Relaxed structures from a DFT study of Mg on Zr's site in ZrO2 (P42/nmc)

They can include metastable forms and reference structures, such as a clean host or a free molecule. Learned potentials proposed many of the starting structures, and made any amorphous part.

A periodic cell (MgO40Zr19, charge -2), relaxed in r2SCAN:
60
Lattice="3.6008 7.2017 -5.2272 3.6008 7.2017 5.2272 7.2017 -3.6008 -5.2272" pbc="T T T"
O 9.904 2.685 -8.13
O 8.132 4.497 -7.561
Zr 9.996 4.515 -6.556
Zr 6.352 4.504 -6.522
O 6.341 2.702 -5.537
O 9.867 2.695 -5.538
O 6.312 6.316 -5.503
O 9.881 6.332 -5.547
O 13.501 9.873 -5.511
O 8.101 8.117 -4.969
O 8.123 0.886 -4.926
O 4.513 4.493 -4.93
O 8.081 4.512 -4.926
O 11.689 8.097 -4.943
Zr 8.115 -0.926 -3.916
Zr 4.479 2.688 -3.931
Zr 8.102 2.698 -3.92
Zr 4.513 6.306 -3.899
Zr 8.091 6.323 -3.913
Zr 11.711 6.285 -3.946
Zr 8.091 9.893 -3.898
Zr 11.702 9.898 -3.924
O 6.313 -0.889 -2.915
O 2.684 2.697 -2.875
O 6.289 2.682 -2.917
O 9.919 2.723 -2.92
O 6.301 6.125 -2.931
O 9.897 6.291 -2.915
O 9.902 9.915 -2.901
O 6.303 10.074 -2.93
O 4.545 8.097 -2.38
O 8.06 8.103 -2.377
O 4.49 0.909 -2.341
O 8.102 0.945 -2.305
O 4.468 4.475 -2.298
O 8.111 4.462 -2.307
O 11.677 8.108 -2.334
O 8.138 11.729 -2.299
Zr 2.705 0.9 -1.311
Zr 6.301 0.946 -1.322
Zr 2.654 4.495 -1.297
Zr 9.91 4.451 -1.322
Zr 6.288 4.588 -1.291
Mg 6.301 8.1 -1.303
Zr 9.812 8.084 -1.329
Zr 6.322 11.61 -1.288
O 2.694 2.684 -0.276
O 6.312 2.725 -0.282
O 9.931 6.267 -0.319
O 6.31 6.338 -0.24
O 6.303 9.861 -0.238
O 0.903 0.881 0.256
O 4.492 4.505 0.297
O 8.119 4.5 0.284
O 4.339 8.1 0.309
O 8.275 8.098 0.313
Zr 4.527 6.308 1.294
Zr 8.098 6.309 1.281
O 6.322 6.304 2.352
O 4.519 8.096 2.885

A periodic cell (MgO40Zr19), relaxed in r2SCAN:
60
Lattice="3.6008 7.2017 -5.2272 3.6008 7.2017 5.2272 7.2017 -3.6008 -5.2272" pbc="T T T"
O 9.981 2.917 -8.119
O 7.992 4.485 -7.652
Zr 6.229 4.489 -6.563
Zr 9.676 4.548 -6.495
O 6.34 2.705 -5.564
O 9.859 2.701 -5.497
O 6.266 6.276 -5.513
O 9.84 6.379 -5.514
O 13.562 9.843 -5.534
O 8.094 0.949 -5.037
O 4.524 4.421 -5.036
O 8.101 4.54 -5.002
O 8.035 8.14 -5.021
O 11.715 8.137 -5.023
Zr 8.084 -0.806 -4.021
Zr 4.493 2.626 -3.968
Zr 8.095 2.728 -3.954
Zr 4.521 6.182 -4.003
Zr 8.092 6.381 -3.894
Zr 11.777 6.414 -3.911
Zr 8.031 9.855 -3.892
Zr 11.735 9.957 -3.945
O 6.369 -1.143 -2.916
O 6.285 2.718 -2.93
O 9.881 2.73 -2.913
O 6.25 6.315 -2.885
O 9.937 6.345 -2.933
O 6.224 9.901 -2.881
O 9.893 9.881 -2.949
O 2.737 2.651 -2.849
O 4.53 0.821 -2.391
O 8.051 0.899 -2.417
O 4.472 4.532 -2.404
O 8.098 4.555 -2.382
O 8.133 8.102 -2.429
O 11.783 8.144 -2.441
O 8.053 11.691 -2.408
Zr 9.904 8.098 -1.388
Zr 2.702 0.889 -1.315
Zr 6.298 0.975 -1.308
Zr 2.727 4.524 -1.294
Zr 9.891 4.455 -1.333
Zr 6.282 4.607 -1.339
Zr 6.236 11.564 -1.317
O 4.571 8.087 -1.156
Mg 6.575 8.06 -1.209
O 2.649 2.722 -0.287
O 6.334 2.752 -0.313
O 10.011 6.29 -0.348
O 6.342 6.27 -0.173
O 6.297 9.874 -0.187
O 4.459 4.473 0.223
O 8.213 4.501 0.214
O 8.241 8.061 0.233
O 4.4 8.105 0.317
O 0.964 0.881 0.445
Zr 4.509 6.191 1.319
Zr 8.079 6.279 1.282
O 6.279 6.303 2.366
O 4.503 8.104 2.885

A periodic cell (MgO40Zr19, charge +2), relaxed in r2SCAN:
60
Lattice="3.6008 7.2017 -5.2272 3.6008 7.2017 5.2272 7.2017 -3.6008 -5.2272" pbc="T T T"
O 9.848 2.63 -8.066
O 8.092 4.465 -7.666
Zr 9.913 4.497 -6.703
Zr 6.353 4.464 -6.542
O 6.137 6.228 -5.461
O 13.481 10.005 -5.464
O 6.3 2.716 -5.408
O 10.274 2.897 -5.45
O 10.114 6.178 -5.406
O 8.108 4.495 -5.042
O 8.12 7.962 -5.041
O 11.892 8.044 -4.983
O 8.346 0.999 -4.934
Zr 4.44 6.303 -3.952
Zr 11.669 9.934 -3.953
Zr 8.144 -0.87 -3.906
Zr 8.096 2.741 -3.886
Zr 8.046 6.229 -3.893
Zr 8.044 9.771 -3.927
Zr 4.555 2.731 -3.777
Zr 11.628 6.48 -3.664
O 6.278 6.166 -2.894
O 6.276 -0.889 -2.837
O 9.904 2.638 -2.83
O 2.689 2.757 -2.797
O 6.33 2.769 -2.8
O 9.817 6.348 -2.774
O 9.865 9.9 -2.843
O 6.309 10.072 -2.821
O 4.48 8.059 -2.536
O 8.032 8.11 -2.459
O 8.036 0.926 -2.36
O 4.52 0.96 -2.368
O 4.507 4.508 -2.35
O 8.134 4.489 -2.366
O 8.166 11.81 -2.377
O 11.639 8.1 -2.304
Mg 6.268 7.803 -1.656
Zr 6.29 11.851 -1.409
Zr 6.304 0.834 -1.279
Zr 2.656 0.864 -1.317
Zr 6.305 4.504 -1.287
Zr 9.918 4.592 -1.277
Zr 9.725 8.178 -1.349
Zr 2.734 4.54 -1.239
O 2.747 2.644 -0.217
O 6.372 2.629 -0.22
O 6.205 6.342 -0.171
O 9.905 6.43 -0.19
O 6.042 9.299 -0.201
O 5.01 8.485 0.028
O 0.881 0.95 0.154
O 8.067 4.57 0.226
O 8.057 8.201 0.23
O 7.763 11.537 0.215
O 4.518 4.408 0.256
Zr 8.071 6.375 1.279
Zr 4.564 6.139 1.359
O 6.358 6.358 2.424
O 4.462 8.122 2.729

A periodic cell (MgO40Zr19, charge -1, atomic moments summing to 0.9 μB), relaxed in r2SCAN:
60
Lattice="3.6008 7.2017 -5.2272 3.6008 7.2017 5.2272 7.2017 -3.6008 -5.2272" pbc="T T T"
O 9.913 2.762 -8.122
O 8.074 4.502 -7.6
Zr 6.301 4.505 -6.543
Zr 9.847 4.536 -6.498
O 6.331 2.708 -5.551
O 9.852 2.689 -5.529
O 6.284 6.3 -5.508
O 9.843 6.374 -5.531
O 13.554 9.873 -5.517
O 8.094 0.936 -4.982
O 4.508 4.444 -4.983
O 8.106 4.532 -4.965
O 8.056 8.14 -4.994
O 11.727 8.11 -4.982
O 4.574 8.085 -4.685
Zr 4.48 2.636 -3.957
Zr 8.108 -0.803 -3.934
Zr 8.102 2.736 -3.933
Zr 4.518 6.186 -3.916
Zr 11.736 6.331 -3.935
Zr 8.096 6.362 -3.917
Zr 8.082 9.896 -3.903
Zr 11.709 9.914 -3.94
O 6.317 -0.964 -2.905
O 2.701 2.678 -2.88
O 6.28 2.691 -2.927
O 9.908 2.717 -2.925
O 6.305 6.146 -2.92
O 9.904 6.293 -2.924
O 9.902 9.906 -2.92
O 6.302 10.054 -2.92
O 4.495 0.89 -2.363
O 8.081 0.916 -2.354
O 8.091 8.097 -2.405
O 11.704 8.106 -2.389
O 4.464 4.505 -2.345
O 8.105 4.458 -2.338
O 8.119 11.735 -2.349
O 4.582 8.102 -2.053
Zr 2.714 0.905 -1.293
Zr 6.295 0.962 -1.331
Zr 9.875 4.449 -1.326
Zr 2.666 4.509 -1.31
Zr 6.282 4.595 -1.307
Mg 6.441 8.084 -1.252
Zr 9.85 8.076 -1.348
Zr 6.302 11.596 -1.302
O 2.653 2.713 -0.288
O 6.323 2.728 -0.295
O 10.006 6.26 -0.327
O 6.304 6.326 -0.227
O 6.302 9.845 -0.239
O 8.145 4.504 0.248
O 4.488 4.498 0.257
O 4.309 8.109 0.314
O 8.27 8.062 0.271
Zr 4.523 6.272 1.299
Zr 8.081 6.289 1.288
O 6.309 6.317 2.349
O 4.512 8.095 2.96

A periodic cell (MgO40Zr19, charge +1, atomic moments summing to 0.9 μB), relaxed in r2SCAN:
60
Lattice="3.6008 7.2017 -5.2272 3.6008 7.2017 5.2272 7.2017 -3.6008 -5.2272" pbc="T T T"
O 9.861 2.652 -8.107
O 8.105 4.487 -7.649
Zr 9.901 4.535 -6.652
Zr 6.362 4.479 -6.572
O 10.125 2.797 -5.491
O 6.166 6.231 -5.508
O 10.016 6.293 -5.451
O 13.526 10.017 -5.498
O 6.339 2.752 -5.442
O 8.148 4.512 -5.034
O 8.071 8.032 -5.015
O 11.926 8.093 -4.977
O 8.273 0.962 -4.922
Zr 11.693 9.959 -3.974
Zr 8.149 -0.879 -3.867
Zr 8.145 2.734 -3.912
Zr 4.45 6.292 -3.931
Zr 8.09 6.264 -3.923
Zr 8.049 9.785 -3.885
Zr 4.594 2.723 -3.81
Zr 11.638 6.524 -3.714
O 6.29 -0.874 -2.865
O 9.965 2.654 -2.878
O 2.713 2.758 -2.906
O 6.302 6.179 -2.94
O 9.892 9.895 -2.867
O 6.358 2.756 -2.842
O 9.834 6.353 -2.809
O 6.321 10.034 -2.758
O 4.523 0.962 -2.356
O 8.163 4.486 -2.369
O 4.491 8.056 -2.389
O 8.064 8.11 -2.435
O 8.186 11.79 -2.412
O 8.077 0.954 -2.347
O 4.52 4.509 -2.35
O 11.657 8.101 -2.297
Mg 6.318 7.77 -1.63
Zr 6.321 11.894 -1.422
Zr 2.672 0.881 -1.304
Zr 6.31 0.868 -1.3
Zr 2.718 4.529 -1.275
Zr 6.346 4.513 -1.3
Zr 9.927 4.621 -1.272
Zr 9.754 8.18 -1.316
O 6.233 6.296 -0.256
O 6.394 2.647 -0.243
O 2.718 2.68 -0.236
O 9.925 6.41 -0.221
O 5.592 9.003 -0.155
O 4.527 4.394 0.239
O 8.108 4.572 0.24
O 8.098 8.222 0.234
O 7.782 11.537 0.195
O 0.916 0.937 0.279
O 4.616 8.243 0.393
Zr 8.097 6.417 1.237
Zr 4.606 6.115 1.271
O 6.353 6.383 2.353
O 4.493 8.2 2.887

A periodic cell (MgO40Zr19, charge +2), relaxed in r2SCAN:
60
Lattice="3.6008 7.2017 -5.2272 3.6008 7.2017 5.2272 7.2017 -3.6008 -5.2272" pbc="T T T"
O 9.704 2.582 -8.004
O 10.727 3.64 -7.877
O 10.082 6.206 -7.891
O 8.044 4.619 -7.548
Zr 6.189 4.432 -6.62
Zr 9.678 4.587 -6.284
O 6.301 2.652 -5.533
O 6.213 6.245 -5.5
O 9.768 2.697 -5.396
O 13.534 9.876 -5.438
O 9.853 6.338 -5.299
O 4.504 4.395 -5.146
O 8.081 0.895 -5.027
O 11.648 8.046 -5.027
O 7.989 8.086 -4.988
O 8.028 4.545 -4.922
Zr 4.583 6.19 -4.142
Zr 8.081 -0.841 -4.016
Zr 4.36 2.628 -4.03
Zr 11.508 9.75 -3.964
Zr 8.033 2.714 -3.916
Zr 11.734 6.171 -3.944
Zr 7.953 9.864 -3.906
Zr 8.04 6.379 -3.774
Zr 4.609 -0.845 -3.701
O 6.172 2.715 -2.908
O 9.828 10.001 -2.913
O 2.679 2.557 -2.816
O 9.842 2.777 -2.829
O 9.858 6.241 -2.77
O 6.134 9.752 -2.811
O 6.185 6.352 -2.714
O 4.326 4.495 -2.579
O 7.961 11.674 -2.488
O 8.064 1.008 -2.406
O 11.658 8.098 -2.436
O 8.138 8.15 -2.438
O 4.546 0.78 -2.339
O 8.016 4.46 -2.348
Zr 6.082 4.359 -1.563
Zr 9.863 4.498 -1.361
Zr 2.668 0.883 -1.312
Zr 6.333 0.861 -1.268
Zr 2.652 4.529 -1.27
Zr 9.841 8.026 -1.301
Mg 6.46 8.253 -1.302
Zr 6.225 11.662 -1.287
O 6.311 2.685 -0.271
O 2.736 2.751 -0.223
O 6.228 9.937 -0.167
O 9.886 6.299 -0.146
O 7.163 5.324 0.034
O 4.537 4.623 0.066
O 4.534 7.994 0.088
O 0.988 0.925 0.245
O 7.981 8.012 0.23
O 8.31 4.413 0.268
Zr 4.362 6.298 1.344
O 6.22 6.374 2.285
O 4.452 8.105 2.816

A periodic cell (MgO40Zr19, charge +1, atomic moments summing to 0.9 μB), relaxed in r2SCAN:
60
Lattice="3.6008 7.2017 -5.2272 3.6008 7.2017 5.2272 7.2017 -3.6008 -5.2272" pbc="T T T"
O 9.807 2.702 -8.081
O 8.09 4.531 -7.629
Zr 9.889 4.431 -6.647
Zr 6.312 4.527 -6.492
O 6.31 2.721 -5.501
O 10.283 6.092 -5.458
O 10.014 2.75 -5.416
O 6.274 6.318 -5.438
O 13.364 10.047 -5.441
O 8.108 4.527 -5.001
O 8.224 7.963 -4.956
O 8.185 0.92 -4.916
O 4.427 4.561 -4.947
O 11.673 8.199 -4.887
Zr 4.398 2.749 -3.954
Zr 11.61 10.103 -4.002
Zr 8.119 -0.905 -3.91
Zr 8.046 2.725 -3.91
Zr 4.455 6.371 -3.869
Zr 8.106 9.786 -3.947
Zr 7.983 6.246 -3.807
Zr 11.704 6.463 -3.823
O 6.236 2.827 -2.906
O 9.892 9.898 -2.877
O 6.295 10.056 -2.895
O 6.305 -0.895 -2.819
O 2.687 2.629 -2.82
O 9.832 2.641 -2.8
O 6.234 6.132 -2.809
O 9.834 6.322 -2.847
O 8.106 4.461 -2.362
O 4.492 8.104 -2.445
O 8.022 8.145 -2.406
O 4.523 0.867 -2.309
O 8.027 0.945 -2.296
O 4.379 4.486 -2.343
O 11.67 7.97 -2.282
O 8.088 11.744 -2.275
Mg 6.271 8.486 -1.567
Zr 2.671 0.882 -1.352
Zr 6.221 4.358 -1.418
Zr 9.916 4.578 -1.354
Zr 9.754 8.112 -1.327
Zr 6.317 0.74 -1.206
Zr 2.651 4.506 -1.248
Zr 6.219 11.735 -1.219
O 6.286 2.628 -0.295
O 6.008 6.935 -0.271
O 2.803 2.663 -0.244
O 9.88 6.304 -0.211
O 6.206 9.952 -0.182
O 4.957 7.715 0.144
O 0.913 0.929 0.175
O 7.722 4.729 0.217
O 4.64 4.501 0.267
O 8.17 8.129 0.287
Zr 8.152 6.42 1.384
Zr 4.397 6.089 1.505
O 6.287 6.323 2.367
O 4.444 8.095 2.751

A periodic cell (MgO96Zr47, charge -2), relaxed in r2SCAN:
144
Lattice="0 -7.2017 10.4544 7.2017 -10.8025 0 7.2017 10.8025 0" pbc="T T T"
O 0.891 0.898 0.243
O 4.512 0.897 0.243
O 4.499 -6.295 0.281
O 8.095 -6.312 0.282
O 4.509 -2.691 0.277
O 8.111 -2.705 0.289
O 11.694 -2.706 0.289
O 8.117 0.901 0.279
O 11.69 0.9 0.279
O 4.509 4.491 0.283
O 8.107 4.509 0.281
O 8.097 8.112 0.278
Zr 8.121 -8.133 1.326
Zr 4.497 -4.486 1.31
Zr 8.111 -4.518 1.318
Zr 11.697 -4.518 1.319
Zr 0.92 -0.872 1.324
Zr 4.484 -0.873 1.325
Zr 8.103 -0.894 1.319
Zr 11.703 -0.895 1.318
Zr 4.484 2.669 1.325
Zr 8.102 2.702 1.312
Zr 11.705 2.702 1.311
Zr 8.109 6.318 1.31
O 6.311 -8.094 2.33
O 9.903 -7.942 2.302
O 2.702 -4.537 2.319
O 6.302 -4.501 2.329
O 9.903 -4.466 2.332
O 2.702 -1.059 2.3
O 6.293 -0.908 2.331
O 9.903 -0.889 2.335
O 13.514 -0.908 2.33
O 6.294 2.709 2.329
O 9.904 2.689 2.325
O 6.304 6.302 2.329
O 8.145 -9.902 2.849
O 4.46 0.9 2.85
O 4.501 -6.308 2.888
O 8.089 -6.265 2.912
O 0.89 -2.734 2.91
O 4.516 -2.737 2.91
O 8.104 -2.695 2.896
O 11.703 -2.695 2.895
O 8.09 0.898 2.893
O 11.717 0.898 2.893
O 4.514 4.536 2.912
O 8.104 4.494 2.888
Zr 6.383 -9.905 3.891
Zr 9.902 -6.407 3.948
Zr 2.702 -6.264 3.926
Zr 6.294 -6.298 3.916
Zr 6.308 -2.704 3.919
Zr 9.903 -2.74 3.935
Zr 13.499 -2.705 3.919
Zr 2.703 -2.593 3.947
Mg 2.701 0.9 3.912
Zr 6.222 0.9 3.891
Zr 9.903 0.897 3.918
Zr 6.31 4.505 3.916
O 6.24 -11.719 4.928
O 6.242 -8.087 4.928
O 2.701 -4.463 4.946
O 6.363 -0.916 4.929
O 9.905 -0.919 4.936
O 6.368 2.716 4.927
O 9.902 2.718 4.929
O 9.904 -8.162 4.995
O 6.302 -4.502 4.957
O 9.904 -4.54 4.955
O 13.506 -4.502 4.957
O 2.702 -0.841 4.995
O 4.449 -9.903 5.523
O 7.92 -9.903 5.539
O 4.476 -6.281 5.501
O 8.089 -6.322 5.508
O 11.718 -6.323 5.508
O 0.887 -2.678 5.508
O 4.517 -2.68 5.509
O 8.13 -2.721 5.513
O 11.679 -2.722 5.513
O 4.686 0.9 5.54
O 8.157 0.898 5.523
O 8.129 4.522 5.502
Zr 8.126 -11.676 6.521
Zr 4.509 -8.102 6.512
Zr 8.127 -8.128 6.519
Zr 11.679 -8.128 6.519
Zr 0.903 -4.484 6.526
Zr 4.5 -4.486 6.526
Zr 8.109 -4.518 6.532
Zr 11.698 -4.518 6.532
Zr 4.479 -0.875 6.521
Zr 8.099 -0.9 6.521
Zr 11.707 -0.899 6.521
Zr 8.097 2.7 6.512
O 6.304 -11.709 7.556
O 9.903 -11.706 7.598
O 2.702 -8.098 7.553
O 6.304 -8.097 7.554
O 9.903 -8.1 7.596
O 2.701 -4.506 7.56
O 6.302 -4.5 7.557
O 9.904 -4.497 7.568
O 13.504 -4.5 7.557
O 6.301 -0.906 7.557
O 9.903 -0.902 7.561
O 6.301 2.706 7.554
O 8.107 -13.521 8.127
O 4.506 -9.9 8.123
O 8.116 -9.904 8.13
O 0.897 -6.296 8.102
O 4.506 -6.297 8.102
O 8.109 -6.286 8.122
O 11.697 -6.288 8.122
O 4.497 -2.719 8.127
O 8.103 -2.707 8.125
O 11.703 -2.707 8.124
O 4.488 0.9 8.13
O 8.099 0.902 8.123
Zr 6.303 -13.504 9.149
Zr 2.702 -9.893 9.143
Zr 6.304 -9.9 9.146
Zr 2.701 -6.307 9.118
Zr 6.304 -6.304 9.136
Zr 13.503 -6.305 9.135
Zr 6.301 -2.701 9.149
Zr 9.903 -2.692 9.148
Zr 6.3 0.902 9.146
Zr 9.903 -9.907 9.178
Zr 9.903 -6.301 9.158
Zr 2.701 -2.712 9.16
O 6.281 -15.31 10.168
O 6.305 -11.701 10.169
O 9.902 -11.718 10.193
O 2.702 -8.088 10.165
O 6.327 -8.099 10.169
O 9.903 -8.1 10.191
O 13.48 -8.1 10.169
O 2.701 -4.523 10.171
O 6.324 -4.506 10.169
O 9.904 -4.494 10.174
O 6.3 -0.898 10.17
O 9.903 -0.887 10.169

A periodic cell (MgO96Zr47), relaxed in r2SCAN:
144
Lattice="0 -7.2017 10.4544 7.2017 -10.8025 0 7.2017 10.8025 0" pbc="T T T"
O 8.104 -6.219 0.23
O 8.12 -2.677 0.227
O 4.451 0.897 0.249
O 8.1 8.012 0.231
O 4.559 -6.304 0.272
O 4.475 -2.669 0.268
O 11.739 -2.692 0.277
O 8.131 0.908 0.253
O 11.764 0.901 0.27
O 4.465 4.473 0.28
O 8.113 4.483 0.258
O 0.926 0.897 0.537
Zr 8.108 -7.981 1.26
Zr 4.499 -4.475 1.269
Zr 11.699 -4.516 1.285
Zr 8.108 -4.436 1.326
Zr 0.906 -1.026 1.259
Zr 8.095 -0.89 1.303
Zr 11.723 -0.897 1.334
Zr 8.09 2.695 1.311
Zr 11.725 2.704 1.329
Zr 8.104 6.244 1.335
Zr 4.438 -0.873 1.354
Zr 4.438 2.663 1.362
O 2.72 -4.577 2.317
O 6.281 -4.466 2.328
O 9.92 -4.423 2.328
O 6.289 -0.946 2.322
O 9.886 -0.935 2.33
O 6.291 2.748 2.33
O 9.886 2.735 2.321
O 6.284 6.266 2.339
O 6.379 -8.299 2.372
O 9.83 -8.113 2.376
O 2.629 -0.888 2.373
O 13.58 -0.705 2.374
O 4.54 0.902 2.834
O 4.551 -6.388 2.882
O 8.083 -6.276 2.854
O 0.88 -2.727 2.86
O 4.457 -2.672 2.89
O 8.096 -2.714 2.871
O 11.756 -2.623 2.882
O 8.072 0.898 2.851
O 11.589 0.902 2.851
O 4.459 4.471 2.899
O 8.097 4.516 2.91
Zr 2.724 -6.273 3.92
Zr 6.313 -6.289 3.939
Zr 6.281 -2.69 3.893
Zr 9.917 -2.731 3.912
Zr 13.511 -2.72 3.948
Zr 6.255 0.902 3.904
Zr 9.82 0.901 3.932
Zr 6.276 4.488 3.911
Zr 6.069 -9.902 3.992
Zr 9.88 -6.419 3.96
Zr 2.679 -2.592 3.958
Mg 2.968 0.895 4.046
O 8.166 -9.903 4.063
O 9.901 -4.552 4.938
O 2.705 -4.451 4.94
O 6.314 -4.493 4.945
O 6.36 -0.903 4.933
O 9.924 -0.904 4.937
O 6.349 2.701 4.946
O 9.924 2.707 4.94
O 6.223 -11.747 4.985
O 6.219 -8.059 4.982
O 13.504 -4.511 4.959
O 9.913 -8.116 5.086
O 2.71 -0.895 5.084
O 4.506 -9.902 5.498
O 7.983 -9.903 5.527
O 4.462 -6.259 5.499
O 8.08 -6.293 5.483
O 11.745 -6.321 5.503
O 0.876 -2.718 5.486
O 4.551 -2.683 5.494
O 8.143 -2.702 5.481
O 11.662 -2.741 5.499
O 4.615 0.896 5.505
O 8.15 0.904 5.493
O 8.14 4.504 5.542
Zr 4.514 -8.063 6.53
Zr 11.709 -8.121 6.532
Zr 4.501 -4.472 6.526
Zr 8.121 -4.468 6.517
Zr 11.716 -4.531 6.532
Zr 4.496 -0.888 6.53
Zr 8.11 -0.897 6.517
Zr 11.721 -0.938 6.529
Zr 8.108 2.688 6.545
Zr 8.166 -11.803 6.583
Zr 8.176 -8.007 6.585
Zr 0.915 -4.522 6.554
O 6.323 -11.716 7.571
O 9.93 -11.72 7.64
O 2.707 -8.094 7.571
O 6.321 -8.088 7.567
O 9.938 -8.077 7.644
O 2.714 -4.501 7.575
O 6.316 -4.521 7.554
O 9.912 -4.507 7.566
O 13.515 -4.48 7.57
O 6.319 -0.898 7.559
O 9.905 -0.898 7.558
O 6.315 2.707 7.576
O 8.132 -9.891 8.039
O 8.128 -13.481 8.092
O 4.519 -9.901 8.098
O 4.507 -6.315 8.107
O 8.129 -6.324 8.099
O 11.728 -6.278 8.123
O 4.519 -2.717 8.11
O 8.111 -2.721 8.1
O 11.709 -2.681 8.106
O 4.502 0.896 8.109
O 8.111 0.901 8.095
O 0.906 -6.282 8.213
Zr 6.306 -13.467 9.142
Zr 2.721 -9.924 9.124
Zr 6.319 -9.872 9.117
Zr 6.311 -6.306 9.135
Zr 6.311 -2.729 9.144
Zr 9.914 -2.712 9.138
Zr 6.311 0.869 9.134
Zr 9.914 -9.884 9.162
Zr 2.731 -6.309 9.175
Zr 9.931 -6.3 9.168
Zr 13.492 -6.302 9.192
Zr 2.733 -2.68 9.165
O 6.358 -15.277 10.185
O 6.287 -11.658 10.166
O 9.936 -11.681 10.199
O 2.644 -8.124 10.182
O 6.313 -8.086 10.172
O 9.948 -8.089 10.212
O 13.554 -8.129 10.187
O 2.648 -4.491 10.19
O 6.302 -4.52 10.177
O 9.959 -4.498 10.185
O 6.271 -0.937 10.17
O 9.944 -0.921 10.164

A periodic cell (MgO96Zr47, charge +2), relaxed in r2SCAN:
144
Lattice="0 -7.2017 10.4544 7.2017 -10.8025 0 7.2017 10.8025 0" pbc="T T T"
O 8.086 -6.235 0.196
O 8.124 -2.671 0.203
O 11.729 -2.685 0.242
O 8.13 0.903 0.241
O 8.086 4.444 0.236
O 8.14 7.943 0.17
O 4.626 -6.348 0.294
O 4.49 -2.674 0.271
O 1.026 0.903 0.333
O 4.379 0.864 0.265
O 11.771 0.888 0.27
O 4.481 4.47 0.268
Zr 1.014 -1.022 1.109
Zr 8.091 -8.005 1.211
Zr 11.675 -4.515 1.231
Zr 4.537 -4.495 1.265
Zr 8.113 -4.454 1.285
Zr 8.049 -0.891 1.286
Zr 11.564 -0.9 1.26
Zr 8.079 2.671 1.328
Zr 11.751 2.681 1.349
Zr 7.984 6.197 1.317
Zr 4.435 -0.871 1.389
Zr 4.406 2.647 1.358
O 2.677 -4.541 2.303
O 6.331 -4.515 2.341
O 9.92 -4.447 2.312
O 9.849 -0.878 2.334
O 6.279 2.739 2.336
O 9.906 2.666 2.35
O 9.729 -8.314 2.399
O 6.4 -8.213 2.428
O 13.478 -1.064 2.375
O 6.275 -0.963 2.362
O 6.196 6.139 2.357
O 2.631 -0.971 2.468
O 7.26 -10.806 2.663
O 0.77 -2.854 2.74
O 8.112 -6.268 2.821
O 8.121 -2.698 2.832
O 4.526 0.889 2.831
O 4.531 -6.358 2.895
O 4.498 -2.796 2.859
O 11.727 -2.636 2.854
O 8.05 0.898 2.855
O 11.69 0.853 2.893
O 4.393 4.345 2.891
O 8.106 4.484 2.89
Zr 2.57 -2.89 3.663
Zr 2.705 -6.344 3.932
Zr 9.847 -6.323 3.947
Zr 6.335 -6.245 3.924
Zr 6.328 -2.67 3.863
Zr 9.915 -2.73 3.897
Zr 6.236 0.899 3.906
Zr 9.838 0.901 3.909
Zr 6.245 4.464 3.898
Zr 13.471 -2.708 3.982
Mg 2.882 1.134 3.982
Zr 6.124 -9.81 4.127
O 9.966 -0.915 4.939
O 6.215 -11.712 5.03
O 6.326 -8.055 5.047
O 2.746 -4.501 4.959
O 6.28 -4.461 4.964
O 9.898 -4.52 4.952
O 13.616 -4.494 4.958
O 6.351 -0.866 4.983
O 6.31 2.667 4.967
O 9.934 2.693 4.966
O 9.911 -7.992 5.074
O 3.59 -1.79 5.18
O 8.208 -9.977 5.297
O 0.991 -2.571 5.359
O 4.511 -9.876 5.531
O 4.509 -6.31 5.502
O 8.049 -6.279 5.475
O 11.813 -6.271 5.484
O 11.71 -2.751 5.482
O 4.706 -2.698 5.483
O 8.133 -2.694 5.453
O 4.431 0.899 5.478
O 8.187 0.91 5.484
O 8.149 4.507 5.518
Zr 8.163 -8.131 6.481
Zr 11.699 -8.084 6.506
Zr 0.907 -4.46 6.489
Zr 8.103 -4.479 6.526
Zr 8.125 -0.891 6.481
Zr 11.671 -0.946 6.529
Zr 7.991 -11.67 6.571
Zr 4.496 -8.075 6.602
Zr 4.483 -4.602 6.579
Zr 11.72 -4.522 6.559
Zr 8.114 2.709 6.553
Zr 4.604 -0.752 6.696
O 9.869 -11.543 7.462
O 6.257 -11.7 7.609
O 6.305 -8.067 7.602
O 9.919 -8.142 7.609
O 2.711 -8.007 7.607
O 2.7 -4.466 7.58
O 6.292 -4.477 7.576
O 9.914 -4.519 7.568
O 13.521 -4.442 7.568
O 6.417 -0.867 7.642
O 9.885 -0.885 7.573
O 6.302 2.72 7.575
O 8.109 -13.442 8.034
O 8.045 -9.868 8.03
O 4.493 -9.876 8.101
O 0.891 -6.256 8.134
O 8.125 -6.297 8.082
O 11.713 -6.29 8.101
O 4.507 -6.241 8.112
O 8.11 -2.755 8.094
O 11.688 -2.688 8.101
O 4.498 -2.598 8.095
O 4.551 0.882 8.113
O 8.143 0.979 8.08
Zr 6.293 -13.492 9.148
Zr 2.718 -9.997 9.141
Zr 9.872 -9.884 9.086
Zr 6.336 -6.311 9.124
Zr 9.907 -6.281 9.143
Zr 13.505 -6.324 9.145
Zr 9.892 -2.752 9.137
Zr 2.706 -2.694 9.108
Zr 6.268 -9.848 9.16
Zr 2.68 -6.303 9.184
Zr 6.299 -2.757 9.162
Zr 6.373 0.881 9.153
O 9.919 -11.685 10.121
O 6.371 -15.321 10.188
O 6.281 -11.661 10.183
O 2.656 -8.166 10.21
O 6.303 -8.067 10.222
O 9.946 -8.089 10.192
O 13.632 -8.115 10.192
O 6.259 -4.548 10.196
O 9.966 -4.51 10.204
O 2.681 -4.446 10.191
O 10.015 -0.977 10.166
O 6.279 -0.934 10.21
